Relaxed structures: Pb2CdS2Se

In Pb2CdS2Se, every Cd atom was replaced by Mg or Hg. Each began in the structure of Pb2CdS2Se, and the atoms and the lattice relaxed within its symmetry.

Pb2CdS2Se (P-3m1), relaxed in optB88-vdW (VASP):
{"group": "P-3m1", "cell": {"a": 4.166, "c": 10.217}, "sites": [["Cd", "1b", 0, 0, 0.5], ["Pb", "2d", "1/3", "2/3", 0.8154], ["S", "2d", "1/3", "2/3", 0.3584], ["Se", "1a", 0, 0, 0]]}

Pb2CdS2Se (P-3m1), relaxed in OFR2 (VASP):
{"group": "P-3m1", "cell": {"a": 4.108, "c": 10.078}, "sites": [["Cd", "1b", 0, 0, 0.5], ["Pb", "2d", "1/3", "2/3", 0.8155], ["S", "2d", "1/3", "2/3", 0.3587], ["Se", "1a", 0, 0, 0]]}

Pb2MgS2Se (P-3m1), relaxed in HSE06 (our DFT code):
{"group": "P-3m1", "cell": {"a": 4.068, "c": 10.201}, "sites": [["Mg", "1b", 0, 0, 0.5], ["Pb", "2d", "1/3", "2/3", 0.8131], ["S", "2d", "1/3", "2/3", 0.3663], ["Se", "1a", 0, 0, 0]]}

Pb2MgS2Se (P-3m1), relaxed in OFR2 (VASP):
{"group": "P-3m1", "cell": {"a": 4.029, "c": 10.136}, "sites": [["Mg", "1b", 0, 0, 0.5], ["Pb", "2d", "1/3", "2/3", 0.813], ["S", "2d", "1/3", "2/3", 0.3673], ["Se", "1a", 0, 0, 0]]}

Pb2HgS2Se (P-3m1), unstable to distortion according to a learned potential, relaxed in PBEsol (our DFT code):
{"group": "P-3m1", "cell": {"a": 4.138, "c": 9.946}, "sites": [["Hg", "1b", 0, 0, 0.5], ["Pb", "2d", "1/3", "2/3", 0.8147], ["S", "2d", "1/3", "2/3", 0.3563], ["Se", "1a", 0, 0, 0]]}

Pb2HgS2Se (P-3m1), unstable to distortion according to a learned potential, relaxed in r2SCAN (our DFT code):
{"group": "P-3m1", "cell": {"a": 4.184, "c": 10.089}, "sites": [["Hg", "1b", 0, 0, 0.5], ["Pb", "2d", "1/3", "2/3", 0.8153], ["S", "2d", "1/3", "2/3", 0.3548], ["Se", "1a", 0, 0, 0]]}

Pb2HgS2Se (P-3m1), unstable to distortion according to a learned potential, relaxed in optB88-vdW (VASP):
{"group": "P-3m1", "cell": {"a": 4.212, "c": 10.131}, "sites": [["Hg", "1b", 0, 0, 0.5], ["Pb", "2d", "1/3", "2/3", 0.8155], ["S", "2d", "1/3", "2/3", 0.3534], ["Se", "1a", 0, 0, 0]]}

Pb2HgS2Se (P-3m1), unstable to distortion according to a learned potential, relaxed in OFR2 (VASP):
{"group": "P-3m1", "cell": {"a": 4.152, "c": 9.978}, "sites": [["Hg", "1b", 0, 0, 0.5], ["Pb", "2d", "1/3", "2/3", 0.8155], ["S", "2d", "1/3", "2/3", 0.3544], ["Se", "1a", 0, 0, 0]]}

Pb2MgS2Se (P-3m1), held on the lattice of Pb2CdS2Se, relaxed in HSE06 (our DFT code):
{"group": "P-3m1", "cell": {"a": 4.144, "c": 10.168}, "sites": [["Mg", "1b", 0, 0, 0.5], ["Pb", "2d", "1/3", "2/3", 0.8134], ["S", "2d", "1/3", "2/3", 0.3656], ["Se", "1a", 0, 0, 0]]}

Pb2MgS2Se (P-3m1), held on the lattice of Pb2CdS2Se, relaxed in r2SCAN (our DFT code):
{"group": "P-3m1", "cell": {"a": 4.144, "c": 10.189}, "sites": [["Mg", "1b", 0, 0, 0.5], ["Pb", "2d", "1/3", "2/3", 0.8136], ["S", "2d", "1/3", "2/3", 0.3659], ["Se", "1a", 0, 0, 0]]}

Pb2MgS2Se (P-3m1), held on the lattice of Pb2CdS2Se, relaxed in OFR2 (VASP):
{"group": "P-3m1", "cell": {"a": 4.108, "c": 10.078}, "sites": [["Mg", "1b", 0, 0, 0.5], ["Pb", "2d", "1/3", "2/3", 0.8133], ["S", "2d", "1/3", "2/3", 0.3666], ["Se", "1a", 0, 0, 0]]}
